Trigonal MoPtTe4 from first principles

This crystal was built from CrPtTe4 (P-3m1; itself made from PtTe2 by substitution) by replacing Cr by Mo.

How was it computed?
PBEsol: plane-wave DFT (VASP), gave the structure

Computing times, on virtual CPUs of a shared server
Method | k-points | One run
PBEsol (VASP) | 11×11×4 | 3 min on 1 CPU
SCAN (VASP) | 11×11×4 | 7.4 min on 2 CPUs
One run is the wall time to compute the 6-atom cell from scratch, at fixed geometry with those k-points, plus any analysis of its bands, orbitals and charges, which differs between methods.

A machine-learned potential finds that this structure, once disturbed, distorts and gains at least 99 meV per atom. The density of states is a broadened average over interpolated bands, and can be 20% or more from the value at the Fermi level itself. The orbitals' densities at the program's own Fermi level add up to more than the PBEsol density of states. Two such values in three are over 10% too low, and some by half.

What does the calculation predict?
Method | Formation energy (eV/atom) | Volume per atom (Å³) | Density of states at E_F (states/eV per atom)
PBEsol | −0.169 | 24.67 | 0.51

It has no band gap in PBEsol, and the states at the Fermi level are mainly Mo d. The machine-learned potential PET-OMat-S has no result, as its relaxation didn't settle in 90 steps.

Where are the atoms?
The crystal is trigonal, P-3m1 (No. 164), with a = 3.854 Å, c = 11.511 Å. Its sites are Mo 1a (0, 0, 0); Te 2d (2/3, 1/3, 0.3746), 2d (1/3, 2/3, 0.1417); Pt 1b (0, 0, 1/2).